Relaxed structures: CeFeSi

One point defect at a time was put into CeFeSi: Si vacancy; Ce-on-Fe antisite; Ce interstitial. The perfect cell has 24 atoms. Its lattice was held, and the atoms relaxed.

A neutral Ce-on-Fe antisite in CeFeSi (P4/nmm), 24-atom cell, spin-polarized, relaxed in PBEsol (VASP):
{"group": "I-4m2", "cell": {"a": 7.985, "c": 13.137}, "sites": [["Ce", "2a", 0, 0, 0], ["Ce", "8i", 0, 0.2337, 0.6645], ["Ce", "8i", 0, 0.2486, 0.1554], ["Fe", "2b", 0, 0, 0.5], ["Fe", "4f", 0, 0.5, 0.0047], ["Fe", "8g", 0.2496, 0.2496, 0], ["Si", "8i", 0, 0.2496, 0.4112], ["Si", "8i", 0, 0.2853, 0.893]]}
